Computed properties of Ir3GaB (R-3m)

Ir3GaB was built from Ir3InB (R-3m) by replacing In by Ga.

Method
r2SCAN: meta-GGA DFT (VASP), gave the structure
PBEsol: plane-wave DFT (Quantum ESPRESSO), relaxed for itself
MACE-MPA-0: machine-learned potential, relaxed for itself

Computing times, on virtual CPUs of a shared Intel Xeon server
Method | k-points | One run
r2SCAN (VASP) | 7×7×7 | not given
r2SCAN (GPAW) | 7×7×7 | 2.9 min on 8 CPUs
PBEsol (Quantum ESPRESSO) | 7×7×7 | not given
MACE-MPA-0 | n/a | under 1 s on 1 CPU
One run is the wall time to compute the 10-atom cell from scratch, at fixed geometry with those k-points, plus any analysis of its bands, orbitals and charges, which differs between methods.

The density of states is a broadened average over interpolated bands, and can be 20% or more from the value at the Fermi level itself.

Structure
data_Ir3GaB
_symmetry_space_group_name_H-M 'R-3m'
_symmetry_Int_Tables_number 166
_cell_length_a 5.487
_cell_length_b 5.487
_cell_length_c 15.786
_cell_angle_alpha 90
_cell_angle_beta 90
_cell_angle_gamma 120
loop_
_atom_site_label
_atom_site_fract_x
_atom_site_fract_y
_atom_site_fract_z
B1 0 0 0.3311
Ga1 0 0 0.109
Ir1 0.0055 0.5027 0.0906

Stability
At 0 K, MACE-MPA-0 finds it unstable, with imaginary vibration in a supercell of 80 atoms (down to 30i cm⁻¹).

Properties
Property | r2SCAN | PBEsol | MACE-MPA-0
Formation energy (eV/atom) | −0.252 | −0.212 | −0.246
Volume per atom (Å³) | 13.72 | 13.45 | 13.85
Bulk modulus (GPa) | n/a | n/a | 212
Density of states at E_F (states/eV per atom) | 0.69 | 0.75 | n/a

It has no band gap in r2SCAN, and the states at the Fermi level are mainly Ir d.